Relaxed structures: TiIrSb

In TiIrSb, every Ti atom was replaced by Zr or Hf. Each began in the structure of TiIrSb, and the atoms and the lattice relaxed within its symmetry.

TiIrSb (F-43m), relaxed in SCAN (GPAW):
{"group": "F-43m", "cell": {"a": 6.084}, "sites": [["Ir", "4c", 0.25, 0.25, 0.25], ["Sb", "4b", 0, 0, 0.5], ["Ti", "4a", 0, 0, 0]]}

TiIrSb (F-43m), relaxed in HSE06 (VASP):
{"group": "F-43m", "cell": {"a": 6.106}, "sites": [["Ir", "4c", 0.25, 0.25, 0.25], ["Sb", "4b", 0, 0, 0.5], ["Ti", "4a", 0, 0, 0]]}

ZrIrSb (F-43m), relaxed in SCAN (GPAW):
{"group": "F-43m", "cell": {"a": 6.273}, "sites": [["Ir", "4c", 0.25, 0.25, 0.25], ["Sb", "4b", 0, 0, 0.5], ["Zr", "4a", 0, 0, 0]]}

ZrIrSb (F-43m), relaxed in HSE06 (VASP):
{"group": "F-43m", "cell": {"a": 6.301}, "sites": [["Ir", "4c", 0.25, 0.25, 0.25], ["Sb", "4b", 0, 0, 0.5], ["Zr", "4a", 0, 0, 0]]}

HfIrSb (F-43m), relaxed in SCAN (GPAW):
{"group": "F-43m", "cell": {"a": 6.235}, "sites": [["Hf", "4a", 0, 0, 0], ["Ir", "4c", 0.25, 0.25, 0.25], ["Sb", "4b", 0, 0, 0.5]]}

HfIrSb (F-43m), relaxed in HSE06 (VASP):
{"group": "F-43m", "cell": {"a": 6.269}, "sites": [["Hf", "4a", 0, 0, 0], ["Ir", "4c", 0.25, 0.25, 0.25], ["Sb", "4b", 0, 0, 0.5]]}

HfIrSb (F-43m), held on the lattice of TiIrSb, relaxed in r2SCAN (VASP):
{"group": "F-43m", "cell": {"a": 6.14}, "sites": [["Hf", "4a", 0, 0, 0], ["Ir", "4c", 0.25, 0.25, 0.25], ["Sb", "4b", 0, 0, 0.5]]}

HfIrSb (F-43m), held on the lattice of TiIrSb, relaxed in PBEsol (Quantum ESPRESSO):
{"group": "F-43m", "cell": {"a": 6.106}, "sites": [["Hf", "4a", 0, 0, 0], ["Ir", "4c", 0.25, 0.25, 0.25], ["Sb", "4b", 0, 0, 0.5]]}

HfIrSb (F-43m), held on the lattice of TiIrSb, relaxed in LDA (GPAW):
{"group": "F-43m", "cell": {"a": 6.053}, "sites": [["Hf", "4a", 0, 0, 0], ["Ir", "4c", 0.25, 0.25, 0.25], ["Sb", "4b", 0, 0, 0.5]]}

HfIrSb (F-43m), held on the lattice of TiIrSb, relaxed in SCAN (GPAW):
{"group": "F-43m", "cell": {"a": 6.084}, "sites": [["Hf", "4a", 0, 0, 0], ["Ir", "4c", 0.25, 0.25, 0.25], ["Sb", "4b", 0, 0, 0.5]]}

HfIrSb (F-43m), held on the lattice of TiIrSb, relaxed in HSE06 (VASP):
{"group": "F-43m", "cell": {"a": 6.106}, "sites": [["Hf", "4a", 0, 0, 0], ["Ir", "4c", 0.25, 0.25, 0.25], ["Sb", "4b", 0, 0, 0.5]]}
